Relaxed structures: Se36S17I

A second I atom was put on S sites at different distances from the first, in I-doped Se2S. All runs used one cell of 54 atoms, in which the atoms and the lattice relaxed.

Se36S17I (C2), spin-polarized, relaxed in r2SCAN+D3(BJ):
{"group": "C2", "cell": {"a": 20.369, "b": 13.841, "c": 12.26, "beta": 122.52}, "sites": [["I", "2b", 0, 0.7915, 0.5], ["S", "2a", 0, 0.2665, 0], ["S", "2a", 0, 0.597, 0], ["S", "2a", 0, 0.9367, 0], ["S", "2b", 0, 0.1101, 0.5], ["S", "2b", 0, 0.4289, 0.5], ["S", "4c", 0.1608, 0.5946, 0.8237], ["S", "4c", 0.1647, 0.9299, 0.8332], ["S", "4c", 0.1663, 0.267, 0.8345], ["S", "4c", 0.1674, 0.7607, 0.3345], ["S", "4c", 0.1711, 0.0961, 0.3374], ["S", "4c", 0.1736, 0.4272, 0.3414], ["Se", "4c", 0.0723, 0.4934, 0.8122], ["Se", "4c", 0.0742, 0.1679, 0.8141], ["Se", "4c", 0.0745, 0.8311, 0.8211], ["Se", "4c", 0.0758, 0.0031, 0.3165], ["Se", "4c", 0.0767, 0.655, 0.31], ["Se", "4c", 0.0789, 0.33, 0.3168], ["Se", "4c", 0.0928, 0.1677, 0.0227], ["Se", "4c", 0.0929, 0.01, 0.5242], ["Se", "4c", 0.093, 0.4985, 0.0225], ["Se", "4c", 0.0932, 0.329, 0.5228], ["Se", "4c", 0.0943, 0.8369, 0.03], ["Se", "4c", 0.0985, 0.6387, 0.5131], ["Se", "4c", 0.236, 0.8269, 0.6428], ["Se", "4c", 0.2403, 0.1651, 0.649], ["Se", "4c", 0.2409, 0.6676, 0.1419], ["Se", "4c", 0.2419, 0.4894, 0.6482], ["Se", "4c", 0.2422, 0.9986, 0.1454], ["Se", "4c", 0.243, 0.3311, 0.1468]]}

Se36S17I (C2), spin-polarized, relaxed in rVV10:
{"group": "C2", "cell": {"a": 20.955, "b": 13.349, "c": 12.429, "beta": 125.11}, "sites": [["I", "2b", 0, 0.7895, 0.5], ["S", "2a", 0, 0.2693, 0], ["S", "2a", 0, 0.6007, 0], ["S", "2a", 0, 0.9379, 0], ["S", "2b", 0, 0.1134, 0.5], ["S", "2b", 0, 0.4355, 0.5], ["S", "4c", 0.1646, 0.5985, 0.829], ["S", "4c", 0.1662, 0.9338, 0.8349], ["S", "4c", 0.1665, 0.2698, 0.8341], ["S", "4c", 0.1673, 0.1004, 0.332], ["S", "4c", 0.1677, 0.7663, 0.3343], ["S", "4c", 0.1705, 0.433, 0.3372], ["Se", "4c", 0.0713, 0.4934, 0.808], ["Se", "4c", 0.0719, 0.165, 0.8087], ["Se", "4c", 0.0722, 0.9995, 0.3089], ["Se", "4c", 0.0727, 0.8295, 0.8154], ["Se", "4c", 0.0745, 0.3295, 0.3099], ["Se", "4c", 0.0758, 0.6549, 0.3081], ["Se", "4c", 0.0944, 0.0074, 0.5262], ["Se", "4c", 0.0946, 0.1644, 0.0257], ["Se", "4c", 0.0947, 0.4961, 0.026], ["Se", "4c", 0.0948, 0.3294, 0.5258], ["Se", "4c", 0.0959, 0.832, 0.0324], ["Se", "4c", 0.1068, 0.6369, 0.5229], ["Se", "4c", 0.2369, 0.8263, 0.6409], ["Se", "4c", 0.2374, 0.1636, 0.6423], ["Se", "4c", 0.2382, 0.9947, 0.1371], ["Se", "4c", 0.2394, 0.6642, 0.1403], ["Se", "4c", 0.2397, 0.3289, 0.1414], ["Se", "4c", 0.2414, 0.49, 0.6455]]}

Se18S8I (P1), close pair, relaxed in r2SCAN+D3(BJ):
54
Lattice="7.6827 0.0876 -9.7366 -3.3348 -7.1376 -9.5718 -3.1756 7.0538 -9.5667" pbc="T T T"
Se 0.39 0.141 -25.605
S 1.002 -1.415 -24.142
Se 1.843 -0.136 -22.512
Se 0.061 0.017 -20.953
Se 3.654 -2.33 -20.82
Se 3.456 1.948 -20.766
S 0.689 -1.327 -19.3
I -2.893 0.594 -19.318
S 4.401 -3.719 -19.222
S 0.617 3.488 -19.191
Se 1.551 -4.594 -17.666
Se -2.144 -2.427 -17.658
Se 1.457 0.076 -17.746
Se 1.672 4.757 -17.685
Se -5.401 0.392 -17.178
Se -2.321 3.1 -16.793
Se -0.201 -4.704 -16.067
Se 3.308 -2.179 -16.051
Se -0.283 0.199 -16.14
Se -3.823 -2.404 -15.977
Se 3.526 2.333 -16.043
Se 0.042 4.949 -15.994
Se -4.096 2.209 -15.771
S 0.38 -1.248 -14.575
S 3.888 -3.626 -14.458
S 4.419 1.04 -14.466
S 0.62 3.365 -14.528
S 0.615 -5.953 -14.421
S -3.081 -3.779 -14.376
S -3.09 0.709 -14.305
Se 1.283 0.037 -12.989
Se 1.199 -4.441 -12.871
Se 4.903 -2.431 -12.898
Se 5.095 2.503 -12.913
Se 1.527 4.56 -12.894
Se -2.34 -2.387 -12.776
Se -2.584 2.16 -12.744
Se 7.013 0.315 -11.539
Se -0.498 -4.496 -11.283
Se -0.354 0.031 -11.262
Se -0.253 4.454 -11.316
Se 3.216 -2.156 -11.232
Se 3.404 2.321 -11.244
I -3.267 5.23 -9.845
S 0.408 -1.349 -9.682
S 4.305 1.05 -9.65
S 0.465 3.23 -9.635
S -3.146 0.747 -9.459
Se 1.26 0.057 -8.165
Se -2.496 2.323 -8.004
Se -2.581 -2.443 -7.876
Se -0.417 0.093 -6.499
S 0.332 -1.271 -4.909
Se 1.053 0.154 -3.348

Se18S8I (P1), close pair, relaxed in rVV10:
54
Lattice="7.5026 0.1564 -10.0023 -3.3882 -6.8724 -9.8839 -3.1323 6.7826 -9.9046" pbc="T T T"
Se 0.11 0.172 -26.371
S 0.831 -1.362 -24.835
Se 1.692 -0.001 -23.194
Se 3.384 -2.176 -21.477
Se -0.102 0.087 -21.521
Se 3.328 2.077 -21.488
S 0.615 -1.301 -19.856
I -3.006 0.622 -19.896
S 4.26 0.816 -19.862
S 0.653 3.333 -19.774
Se -2.198 -2.294 -18.253
Se 1.392 -4.424 -18.247
Se 1.401 0.119 -18.238
Se 1.678 4.745 -18.25
Se -5.478 0.368 -17.755
Se -2.077 2.922 -17.489
Se -0.395 -4.464 -16.568
Se -0.369 0.193 -16.555
Se 3.346 2.399 -16.581
Se -3.946 -2.26 -16.531
Se 3.15 -2.114 -16.523
Se -0.009 4.868 -16.501
Se -3.969 2.281 -16.368
S 0.36 -1.306 -14.954
S 0.658 3.287 -14.975
S 0.403 -5.8 -14.895
S -3.18 -3.687 -14.893
S 3.865 -3.546 -14.872
S 4.134 1.014 -14.941
S -3.115 0.687 -14.83
Se 1.127 -4.305 -13.309
Se -2.381 -2.263 -13.253
Se 4.785 -2.198 -13.291
Se 1.214 0.047 -13.321
Se 4.952 2.467 -13.346
Se 1.506 4.575 -13.302
Se -2.416 2.089 -13.22
Se 6.665 0.457 -11.883
Se -0.668 -4.233 -11.717
Se -0.341 4.366 -11.691
Se -0.494 -0.015 -11.556
Se 3.197 2.38 -11.603
Se 3.055 -2.09 -11.538
I -3.21 5.068 -10.118
S 4.039 1 -9.983
S 0.425 3.093 -9.993
S 0.338 -1.396 -9.916
S -3.296 -3.738 -9.841
Se 1.147 0.095 -8.362
Se -2.428 2.189 -8.324
Se -2.553 -2.31 -8.201
Se -0.585 0.06 -6.644
S 0.258 -1.29 -5.005
Se 0.973 0.212 -3.441

Se18S8I (C2), middle pair, relaxed in r2SCAN+D3(BJ):
{"group": "C2", "cell": {"a": 20.334, "b": 14.089, "c": 12.358, "beta": 122.67}, "sites": [["I", "2b", 0, 0.4542, 0.5], ["I", "2b", 0, 0.8007, 0.5], ["S", "2a", 0, 0.269, 0], ["S", "2a", 0, 0.6022, 0], ["S", "2a", 0, 0.9388, 0], ["S", "2b", 0, 0.1089, 0.5], ["S", "4c", 0.1599, 0.5919, 0.8245], ["S", "4c", 0.161, 0.2665, 0.8253], ["S", "4c", 0.1612, 0.9334, 0.8303], ["S", "4c", 0.171, 0.755, 0.3386], ["S", "4c", 0.1775, 0.0912, 0.3439], ["S", "4c", 0.1813, 0.4223, 0.3493], ["Se", "4c", 0.0714, 0.1684, 0.8131], ["Se", "4c", 0.0725, 0.8346, 0.8206], ["Se", "4c", 0.0734, 0.659, 0.3023], ["Se", "4c", 0.0751, 0.4934, 0.8257], ["Se", "4c", 0.0776, 0.0048, 0.3166], ["Se", "4c", 0.0846, 0.3251, 0.3165], ["Se", "4c", 0.088, 0.6404, 0.4987], ["Se", "4c", 0.0918, 0.0087, 0.5206], ["Se", "4c", 0.0929, 0.1721, 0.0222], ["Se", "4c", 0.094, 0.8408, 0.0291], ["Se", "4c", 0.0958, 0.5057, 0.0334], ["Se", "4c", 0.0997, 0.3112, 0.5147], ["Se", "4c", 0.2314, 0.8252, 0.6454], ["Se", "4c", 0.2407, 0.1568, 0.6527], ["Se", "4c", 0.2415, 0.9982, 0.1424], ["Se", "4c", 0.2418, 0.4817, 0.6534], ["Se", "4c", 0.2428, 0.6702, 0.1422], ["Se", "4c", 0.2449, 0.3372, 0.1447]]}

Se18S8I (C2), middle pair, relaxed in rVV10:
{"group": "C2", "cell": {"a": 20.834, "b": 13.688, "c": 12.493, "beta": 125.29}, "sites": [["I", "2b", 0, 0.4556, 0.5], ["I", "2b", 0, 0.8058, 0.5], ["S", "2a", 0, 0.269, 0], ["S", "2a", 0, 0.6001, 0], ["S", "2a", 0, 0.9371, 0], ["S", "2b", 0, 0.1191, 0.5], ["S", "4c", 0.1646, 0.7622, 0.3308], ["S", "4c", 0.1649, 0.9357, 0.8338], ["S", "4c", 0.1653, 0.5947, 0.8322], ["S", "4c", 0.1658, 0.2682, 0.8313], ["S", "4c", 0.1721, 0.0985, 0.3353], ["S", "4c", 0.1753, 0.4297, 0.3427], ["Se", "4c", 0.0707, 0.8328, 0.8134], ["Se", "4c", 0.071, 0.1659, 0.8086], ["Se", "4c", 0.0711, 0.6566, 0.3036], ["Se", "4c", 0.0732, 0.0048, 0.3095], ["Se", "4c", 0.075, 0.4919, 0.8208], ["Se", "4c", 0.0808, 0.3238, 0.3134], ["Se", "4c", 0.0939, 0.0134, 0.5245], ["Se", "4c", 0.0946, 0.1662, 0.025], ["Se", "4c", 0.0951, 0.8327, 0.0299], ["Se", "4c", 0.0975, 0.4974, 0.0355], ["Se", "4c", 0.0994, 0.6431, 0.5158], ["Se", "4c", 0.1074, 0.3115, 0.5262], ["Se", "4c", 0.2315, 0.8283, 0.6381], ["Se", "4c", 0.2365, 0.9923, 0.1359], ["Se", "4c", 0.239, 0.6643, 0.1393], ["Se", "4c", 0.2407, 0.1588, 0.6461], ["Se", "4c", 0.2426, 0.3316, 0.144], ["Se", "4c", 0.243, 0.483, 0.6507]]}

Se18S8I (P1), far pair, relaxed in r2SCAN+D3(BJ):
54
Lattice="7.6246 0.0155 -9.7009 -3.3297 -7.0196 -9.5982 -3.3077 7.0168 -9.6029" pbc="T T T"
Se 0.069 -0.121 -25.671
S 0.846 -1.502 -24.09
Se 1.676 -0.114 -22.556
Se -0.076 -0.032 -20.955
Se 3.579 -2.377 -20.835
Se 3.463 2.234 -20.815
I -3.147 0.67 -19.493
S 0.593 -1.327 -19.284
S 0.425 3.449 -19.288
S 4.297 5.504 -19.296
Se 1.497 -4.69 -17.822
Se -2.254 -2.148 -17.662
Se 1.357 0.097 -17.734
Se 1.428 4.721 -17.744
Se -5.863 -0.143 -17.621
Se -2.28 2.809 -17.248
Se -0.226 -4.214 -16.414
Se 3.309 -2.281 -16.119
Se -0.352 0.197 -16.088
Se 3.37 2.326 -16.08
Se -0.219 4.897 -16.026
Se -3.902 -2.328 -15.941
Se -4.014 2.285 -15.87
S 0.39 3.3 -14.553
S 3.947 -3.689 -14.516
S 0.377 -1.218 -14.503
S 4.12 0.91 -14.537
S -2.908 -3.591 -14.387
S -3.137 0.894 -14.354
I 0.639 -6.316 -14.21
Se 4.854 -2.383 -12.953
Se 4.992 2.233 -12.977
Se 1.207 0.148 -12.926
Se 1.271 4.453 -12.886
Se 1.276 -4.178 -12.76
Se -2.341 -2.134 -12.783
Se -2.459 2.298 -12.768
Se -0.469 -4.193 -11.302
Se 3.158 -2.12 -11.292
Se 3.286 2.324 -11.328
Se 6.78 -0.129 -11.231
Se -0.393 0.142 -11.156
Se -0.436 4.425 -11.198
S 3.96 0.926 -9.735
S -3.156 -3.708 -9.566
S 0.437 -1.228 -9.58
S -3.3 0.892 -9.552
S 0.461 3.276 -9.539
Se -2.51 -2.306 -7.962
Se 1.165 0.184 -7.995
Se -2.536 2.302 -8.011
Se -0.541 0.076 -6.348
S 0.226 -1.358 -4.809
Se 0.905 -0.073 -3.134

Se18S8I (P1), far pair, relaxed in rVV10:
54
Lattice="7.4747 0.0071 -9.9954 -3.2608 -6.8026 -9.8926 -3.2492 6.7997 -9.8938" pbc="T T T"
Se 0.024 -0.017 -26.448
S 0.851 -1.445 -24.823
Se 1.673 -0.008 -23.239
Se -0.11 -0.005 -21.561
Se 3.412 -2.206 -21.491
Se 3.401 2.256 -21.492
I -3.07 0.571 -20.032
S 0.627 -1.352 -19.878
S 4.216 0.864 -19.87
S 4.181 5.351 -19.884
S 0.57 3.266 -19.849
Se 1.458 -4.475 -18.288
Se 1.401 0.087 -18.26
Se -2.192 -2.138 -18.221
Se -5.716 -0.027 -18.158
Se 1.504 4.618 -18.25
Se -2.09 2.65 -17.868
Se -0.365 -4.148 -16.838
Se 3.238 -2.171 -16.567
Se -0.364 0.135 -16.559
Se 3.262 2.286 -16.554
Se -3.947 -2.198 -16.458
Se -0.252 4.679 -16.493
Se -3.917 2.308 -16.427
S 0.463 3.077 -14.96
S 3.979 -3.59 -14.925
S -3.018 -3.546 -14.857
S 0.408 -1.333 -14.939
S -3.12 0.836 -14.854
S 4.062 0.864 -14.943
I 0.612 -6.216 -14.691
Se 4.861 -2.206 -13.32
Se 1.242 0.073 -13.309
Se 4.881 2.256 -13.323
Se 1.309 4.295 -13.258
Se -2.313 -2.065 -13.231
Se -2.322 2.228 -13.215
Se 1.323 -4.03 -13.113
Se -0.528 -4.033 -11.701
Se 3.116 -2.056 -11.583
Se 6.612 -0.012 -11.573
Se 3.128 2.239 -11.607
Se -0.502 4.284 -11.561
Se -0.443 0.069 -11.508
S 3.926 0.85 -9.965
S -3.186 -3.598 -9.889
S 0.392 -1.337 -9.878
S 0.347 3.065 -9.863
Se 1.163 0.13 -8.261
Se -2.455 2.277 -8.264
Se -2.443 -2.181 -8.248
Se -0.6 0.081 -6.557
S 0.175 -1.362 -4.943
Se 0.917 -0.02 -3.259
